Relaxed structures: MgCo2V2O8

In MgCo2V2O8, one V atom in 4 was replaced by Ge or Sn. All runs used one cell of 26 atoms, in which the atoms and the lattice relaxed.

MgCo2V2O8 (C2/m), spin-polarized, relaxed in r2SCAN:
{"group": "C2/m", "cell": {"a": 9.888, "b": 5.909, "c": 5.762, "beta": 123.14}, "sites": [["Co", "4f", 0.25, 0.25, 0.5], ["Mg", "2a", 0, 0, 0], ["O", "4i", 0.2355, 0.5, 0.2307], ["O", "4i", 0.2465, 0, 0.2517], ["O", "8j", 0.0021, 0.2665, 0.761], ["V", "4i", 0.1221, 0.5, 0.8753]]}

MgCo2V2O8 (C2/m), spin-polarized, relaxed in PBEsol:
{"group": "C2/m", "cell": {"a": 9.959, "b": 5.766, "c": 5.759, "beta": 123.92}, "sites": [["Co", "4f", 0.25, 0.25, 0.5], ["Mg", "2a", 0, 0, 0], ["O", "4i", 0.2359, 0.5, 0.2332], ["O", "4i", 0.2489, 0, 0.2538], ["O", "8j", 0.0034, 0.2637, 0.2473], ["V", "4i", 0.1202, 0.5, 0.8724]]}

Ge substituting for V in MgCo2V2O8 (C2/m), 1 in 4, spin-polarized, relaxed in r2SCAN:
26
Lattice="0 -5.8931 0 1.7678 2.9465 4.8055 -8.082 2.9465 4.8132" pbc="T T T"
O -0.759 -4.326 1.15
O -0.759 -1.567 1.15
O 0.135 -2.947 3.603
O -2.4 -1.583 3.638
O -4.805 0 3.573
O -2.4 1.583 3.638
O -4.792 -2.947 3.656
O 0.179 0 3.689
V -1.562 -2.947 4.216
V -6.487 0 4.218
Mg -3.192 0 4.811
Mg -8.047 2.947 4.814
V 0.184 0 5.403
Ge -4.695 2.947 5.443
O -6.483 0 5.931
O -1.578 2.947 5.933
O -3.9 -1.489 5.994
O -1.515 0 6
O -3.9 1.489 5.994
O -6.405 2.947 6.009
Co -7.17 -1.471 7.209
Co -2.356 -1.407 7.223
Co -2.356 1.407 7.223
Co -7.17 1.471 7.209
O -5.544 1.571 8.47
O -5.544 4.322 8.47

Ge substituting for V in MgCo2V2O8 (C2/m), 1 in 4, spin-polarized, relaxed in PBEsol:
26
Lattice="0 -5.801 0 1.7663 2.9005 4.7672 -8.1364 2.9005 4.7974" pbc="T T T"
O -0.746 -4.275 1.175
O -0.746 -1.526 1.175
O -4.859 0 3.544
O -4.834 -2.9 3.649
O 0.122 -2.9 3.554
O -2.438 -1.549 3.594
O 0.166 0 3.645
O -2.438 1.549 3.594
V -1.582 -2.9 4.18
V -6.532 0 4.205
Mg -8.105 -2.9 4.781
Mg -3.205 0 4.76
V 0.187 0 5.377
Ge -4.715 2.9 5.443
O -6.545 0 5.935
O -1.612 2.9 5.898
O -3.919 -1.437 5.985
O -1.509 0 5.961
O -3.919 1.437 5.985
O -6.451 2.9 5.982
Co -2.374 -1.365 7.182
Co -2.374 1.365 7.182
Co -7.239 1.478 7.179
Co -7.239 4.323 7.179
O -5.614 1.546 8.388
O -5.614 4.255 8.388

Sn substituting for V in MgCo2V2O8 (C2/m), 1 in 4, spin-polarized, relaxed in r2SCAN:
26
Lattice="0 -5.9563 0 1.7944 2.9781 4.8547 -8.2031 2.9781 4.8622" pbc="T T T"
O -0.784 -4.366 1.154
O -0.784 -1.59 1.154
Co 0.867 -4.456 2.439
Co 0.867 -1.5 2.439
O -4.856 -2.978 3.584
O 0.12 -2.978 3.644
O -4.885 0 3.599
O -2.436 -1.618 3.684
O 0.173 0 3.733
O -2.436 1.618 3.684
V -1.581 -2.978 4.258
V -6.585 0 4.256
Mg -3.184 0 4.819
Mg 1.78 2.978 4.856
V 0.206 0 5.446
Sn -4.775 2.978 5.555
O -6.594 0 5.97
O -1.484 0 6.04
O -1.616 2.978 5.97
O -3.857 -1.373 6.103
O -3.857 1.373 6.103
O -6.667 2.978 6.13
Co -2.343 -1.386 7.285
Co -2.343 1.386 7.285
O -5.632 1.605 8.56
O -5.632 4.351 8.56

Sn substituting for V in MgCo2V2O8 (C2/m), 1 in 4, spin-polarized, relaxed in PBEsol:
26
Lattice="0 -5.8533 0 1.7896 2.9267 4.8098 -8.2694 2.9267 4.8498" pbc="T T T"
Mg -0.019 0 0.033
O -0.76 -4.292 1.186
O -0.76 -1.561 1.186
Co 0.879 -4.302 2.414
Co 0.879 -1.551 2.414
O -4.908 -2.927 3.587
O 0.099 -2.927 3.634
O -2.485 -1.578 3.625
O -4.96 0 3.557
O -2.485 1.578 3.625
O 0.189 0 3.679
V -1.627 -2.927 4.222
V -6.648 0 4.216
Mg -3.208 0 4.754
V 0.2 0 5.396
Sn -4.841 2.927 5.566
O -1.669 2.927 5.936
O -6.632 0 5.95
O -1.492 0 5.979
O -3.884 -1.324 6.079
O -3.884 1.324 6.079
O -6.741 2.927 6.171
Co -2.378 -1.346 7.231
Co -2.378 1.346 7.231
O -5.712 1.554 8.477
O -5.712 4.299 8.477
